Relaxed structures: SnHfO4

In SnHfO4, one Hf atom in 4 was replaced by Si, Ga or Sb. All runs used one cell of 24 atoms, in which the atoms and the lattice relaxed.

Si substituting for Hf in SnHfO4 (Cmmm), 1 in 4, relaxed in r2SCAN (VASP):
{"group": "Immm", "cell": {"a": 6.662, "b": 6.725, "c": 12.541}, "sites": [["Hf", "2b", 0, 0.5, 0.5], ["Hf", "4j", 0, 0.5, 0.2429], ["O", "4g", 0, 0.2109, 0], ["O", "4h", 0, 0.1983, 0.5], ["O", "8l", 0, 0.1936, 0.2523], ["O", "8m", 0.181, 0.5, 0.1076], ["O", "8m", 0.195, 0.5, 0.3714], ["Si", "2d", 0, 0.5, 0], ["Sn", "4i", 0, 0, 0.1229], ["Sn", "4i", 0, 0, 0.3782]]}

Si substituting for Hf in SnHfO4 (Cmmm), 1 in 4, relaxed in PBEsol (VASP):
{"group": "Immm", "cell": {"a": 6.668, "b": 6.732, "c": 12.544}, "sites": [["Hf", "2b", 0, 0.5, 0.5], ["Hf", "4j", 0, 0.5, 0.2431], ["O", "4g", 0, 0.2111, 0], ["O", "4h", 0, 0.1987, 0.5], ["O", "8l", 0, 0.194, 0.2522], ["O", "8m", 0.1806, 0.5, 0.1079], ["O", "8m", 0.1942, 0.5, 0.3714], ["Si", "2d", 0, 0.5, 0], ["Sn", "4i", 0, 0, 0.1229], ["Sn", "4i", 0, 0, 0.3781]]}

Ga substituting for Hf in SnHfO4 (Cmmm), 1 in 4, relaxed in r2SCAN (VASP):
{"group": "Immm", "cell": {"a": 6.734, "b": 6.789, "c": 12.69}, "sites": [["Ga", "2d", 0, 0.5, 0], ["Hf", "2b", 0, 0.5, 0.5], ["Hf", "4j", 0, 0.5, 0.2448], ["O", "4g", 0, 0.2006, 0], ["O", "4h", 0, 0.197, 0.5], ["O", "8l", 0, 0.1945, 0.2503], ["O", "8m", 0.1938, 0.5, 0.1203], ["O", "8m", 0.1947, 0.5, 0.3735], ["Sn", "4i", 0, 0, 0.1238], ["Sn", "4i", 0, 0, 0.3765]]}

Ga substituting for Hf in SnHfO4 (Cmmm), 1 in 4, relaxed in PBEsol (VASP):
{"group": "Immm", "cell": {"a": 6.738, "b": 6.796, "c": 12.689}, "sites": [["Ga", "2d", 0, 0.5, 0], ["Hf", "2b", 0, 0.5, 0.5], ["Hf", "4j", 0, 0.5, 0.2451], ["O", "4g", 0, 0.2008, 0], ["O", "4h", 0, 0.1975, 0.5], ["O", "8l", 0, 0.1949, 0.2503], ["O", "8m", 0.1932, 0.5, 0.1205], ["O", "8m", 0.1939, 0.5, 0.3735], ["Sn", "4i", 0, 0, 0.1238], ["Sn", "4i", 0, 0, 0.3765]]}

Sb substituting for Hf in SnHfO4 (Cmmm), 1 in 4, relaxed in r2SCAN (VASP):
{"group": "Immm", "cell": {"a": 6.784, "b": 6.82, "c": 12.879}, "sites": [["Hf", "2b", 0, 0.5, 0.5], ["Hf", "4j", 0, 0.5, 0.2519], ["O", "4g", 0, 0.1938, 0], ["O", "4h", 0, 0.1944, 0.5], ["O", "8l", 0, 0.1947, 0.2504], ["O", "8m", 0.1943, 0.5, 0.3756], ["O", "8m", 0.1955, 0.5, 0.1271], ["Sb", "2d", 0, 0.5, 0], ["Sn", "4i", 0, 0, 0.1265], ["Sn", "4i", 0, 0, 0.3755]]}

Sb substituting for Hf in SnHfO4 (Cmmm), 1 in 4, relaxed in PBEsol (VASP):
{"group": "Immm", "cell": {"a": 6.792, "b": 6.826, "c": 12.879}, "sites": [["Hf", "2b", 0, 0.5, 0.5], ["Hf", "4j", 0, 0.5, 0.2522], ["O", "4g", 0, 0.1939, 0], ["O", "4h", 0, 0.195, 0.5], ["O", "8l", 0, 0.1952, 0.2506], ["O", "8m", 0.1934, 0.5, 0.3757], ["O", "8m", 0.1948, 0.5, 0.1274], ["Sb", "2d", 0, 0.5, 0], ["Sn", "4i", 0, 0, 0.1268], ["Sn", "4i", 0, 0, 0.3756]]}
